Relaxed structures: Zn3SSe2

In Zn3SSe2, one Se atom in 8 (site 1 of 2) was replaced by Cl, As or Br. All runs used one cell of 24 atoms, in which the atoms and the lattice relaxed.

Cl substituting for Se (site 1 of 2) in Zn3SSe2 (P3m1), 1 in 8, relaxed in PBE (Quantum ESPRESSO):
{"group": "P3m1", "cell": {"a": 8.012, "c": 9.862}, "sites": [["Cl", "1a", 0, 0, 0.9197], ["S", "1c", "2/3", "1/3", 0.2525], ["S", "3d", 0.1659, 0.3319, 0.2515], ["Se", "1b", "1/3", "2/3", 0.5778], ["Se", "3d", 0.336, 0.168, 0.5786], ["Se", "3d", 0.5015, 0.003, 0.9192], ["Zn", "1a", 0, 0, 0.6497], ["Zn", "1b", "1/3", "2/3", 0.3238], ["Zn", "1c", "2/3", "1/3", 0.015], ["Zn", "3d", 0.0025, 0.5013, 0.6661], ["Zn", "3d", 0.1749, 0.3498, 0.0154], ["Zn", "3d", 0.3345, 0.1673, 0.3231]]}

As substituting for Se (site 1 of 2) in Zn3SSe2 (P3m1), 1 in 8, spin-polarized, relaxed in PBE (Quantum ESPRESSO):
{"group": "P3m1", "cell": {"a": 7.923, "c": 9.838}, "sites": [["As", "1a", 0, 0, 0.9149], ["S", "1c", "2/3", "1/3", 0.2477], ["S", "3d", 0.1674, 0.3348, 0.2519], ["Se", "1b", "1/3", "2/3", 0.5795], ["Se", "3d", 0.0013, 0.5007, 0.9194], ["Se", "3d", 0.3335, 0.1667, 0.5757], ["Zn", "1a", 0, 0, 0.6706], ["Zn", "1b", "1/3", "2/3", 0.3272], ["Zn", "1c", "2/3", "1/3", 0.0084], ["Zn", "3d", 0.1633, 0.3267, 0.0129], ["Zn", "3d", 0.3344, 0.1672, 0.3238], ["Zn", "3d", 0.5008, 0.0015, 0.6669]]}

Br substituting for Se (site 1 of 2) in Zn3SSe2 (P3m1), 1 in 8, relaxed in PBE (Quantum ESPRESSO):
{"group": "P3m1", "cell": {"a": 8.036, "c": 9.905}, "sites": [["Br", "1a", 0, 0, 0.9186], ["S", "1c", "2/3", "1/3", 0.2514], ["S", "3d", 0.1665, 0.333, 0.2532], ["Se", "1b", "1/3", "2/3", 0.5789], ["Se", "3d", 0.338, 0.169, 0.577], ["Se", "3d", 0.5016, 0.0031, 0.9193], ["Zn", "1a", 0, 0, 0.6402], ["Zn", "1b", "1/3", "2/3", 0.3259], ["Zn", "1c", "2/3", "1/3", 0.0152], ["Zn", "3d", 0.0026, 0.5013, 0.6661], ["Zn", "3d", 0.1791, 0.3582, 0.0189], ["Zn", "3d", 0.3354, 0.1677, 0.3223]]}
